Relaxed structures: Cr3Ir

In Cr3Ir, one Ir atom in 8 was replaced by Cd, Sn or Bi. All runs used one cell of 32 atoms, in which the atoms and the lattice relaxed.

Cd substituting for Ir in Cr3Ir (Pm-3n), 1 in 8, relaxed in r2SCAN:
{"group": "Im-3", "cell": {"a": 9.261}, "sites": [["Cd", "2a", 0, 0, 0], ["Cr", "24g", 0, 0.2482, 0.3716], ["Cr", "24g", 0, 0.2562, 0.1315], ["Ir", "6b", 0, 0, 0.5], ["Ir", "8c", 0.25, 0.25, 0.25]]}

Cd substituting for Ir in Cr3Ir (Pm-3n), 1 in 8, relaxed in PBEsol:
{"group": "Im-3", "cell": {"a": 9.218}, "sites": [["Cd", "2a", 0, 0, 0], ["Cr", "24g", 0, 0.2484, 0.3727], ["Cr", "24g", 0, 0.2562, 0.1295], ["Ir", "6b", 0, 0, 0.5], ["Ir", "8c", 0.25, 0.25, 0.25]]}

Cd substituting for Ir in Cr3Ir (Pm-3n), 1 in 8, relaxed in r2SCAN+rVV10+SOC:
{"group": "Im-3", "cell": {"a": 9.235}, "sites": [["Cd", "2a", 0, 0, 0], ["Cr", "24g", 0, 0.2483, 0.372], ["Cr", "24g", 0, 0.256, 0.1309], ["Ir", "6b", 0, 0, 0.5], ["Ir", "8c", 0.25, 0.25, 0.25]]}

Cd substituting for Ir in Cr3Ir (Pm-3n), 1 in 8, relaxed in HSE06:
{"group": "Im-3", "cell": {"a": 9.219}, "sites": [["Cd", "2a", 0, 0, 0], ["Cr", "24g", 0, 0.2481, 0.3674], ["Cr", "24g", 0, 0.256, 0.1379], ["Ir", "6b", 0, 0, 0.5], ["Ir", "8c", 0.25, 0.25, 0.25]]}

Sn substituting for Ir in Cr3Ir (Pm-3n), 1 in 8, relaxed in r2SCAN:
{"group": "Im-3", "cell": {"a": 9.267}, "sites": [["Cr", "24g", 0, 0.249, 0.3718], ["Cr", "24g", 0, 0.2556, 0.1317], ["Ir", "6b", 0, 0, 0.5], ["Ir", "8c", 0.25, 0.25, 0.25], ["Sn", "2a", 0, 0, 0]]}

Sn substituting for Ir in Cr3Ir (Pm-3n), 1 in 8, relaxed in PBEsol:
{"group": "Im-3", "cell": {"a": 9.225}, "sites": [["Cr", "24g", 0, 0.2491, 0.3727], ["Cr", "24g", 0, 0.2559, 0.1301], ["Ir", "6b", 0, 0, 0.5], ["Ir", "8c", 0.25, 0.25, 0.25], ["Sn", "2a", 0, 0, 0]]}

Sn substituting for Ir in Cr3Ir (Pm-3n), 1 in 8, relaxed in r2SCAN+rVV10+SOC:
{"group": "Im-3", "cell": {"a": 9.241}, "sites": [["Cr", "24g", 0, 0.2491, 0.3722], ["Cr", "24g", 0, 0.2556, 0.1312], ["Ir", "6b", 0, 0, 0.5], ["Ir", "8c", 0.25, 0.25, 0.25], ["Sn", "2a", 0, 0, 0]]}

Sn substituting for Ir in Cr3Ir (Pm-3n), 1 in 8, relaxed in HSE06:
{"group": "Im-3", "cell": {"a": 9.217}, "sites": [["Cr", "24g", 0, 0.249, 0.3674], ["Cr", "24g", 0, 0.2544, 0.1372], ["Ir", "6b", 0, 0, 0.5], ["Ir", "8c", 0.25, 0.25, 0.25], ["Sn", "2a", 0, 0, 0]]}

Bi substituting for Ir in Cr3Ir (Pm-3n), 1 in 8, relaxed in r2SCAN:
{"group": "Im-3", "cell": {"a": 9.292}, "sites": [["Bi", "2a", 0, 0, 0], ["Cr", "24g", 0, 0.2499, 0.3718], ["Cr", "24g", 0, 0.2591, 0.1337], ["Ir", "6b", 0, 0, 0.5], ["Ir", "8c", 0.25, 0.25, 0.25]]}

Bi substituting for Ir in Cr3Ir (Pm-3n), 1 in 8, relaxed in PBEsol:
{"group": "Im-3", "cell": {"a": 9.25}, "sites": [["Bi", "2a", 0, 0, 0], ["Cr", "24g", 0, 0.2498, 0.3727], ["Cr", "24g", 0, 0.2593, 0.1321], ["Ir", "6b", 0, 0, 0.5], ["Ir", "8c", 0.25, 0.25, 0.25]]}

Bi substituting for Ir in Cr3Ir (Pm-3n), 1 in 8, relaxed in r2SCAN+rVV10+SOC:
{"group": "Im-3", "cell": {"a": 9.265}, "sites": [["Bi", "2a", 0, 0, 0], ["Cr", "24g", 0, 0.2499, 0.3721], ["Cr", "24g", 0, 0.259, 0.1331], ["Ir", "6b", 0, 0, 0.5], ["Ir", "8c", 0.25, 0.25, 0.25]]}

Bi substituting for Ir in Cr3Ir (Pm-3n), 1 in 8, relaxed in HSE06:
{"group": "Im-3", "cell": {"a": 9.246}, "sites": [["Bi", "2a", 0, 0, 0], ["Cr", "24g", 0, 0.2511, 0.3671], ["Cr", "24g", 0, 0.2575, 0.1389], ["Ir", "6b", 0, 0, 0.5], ["Ir", "8c", 0.25, 0.25, 0.25]]}
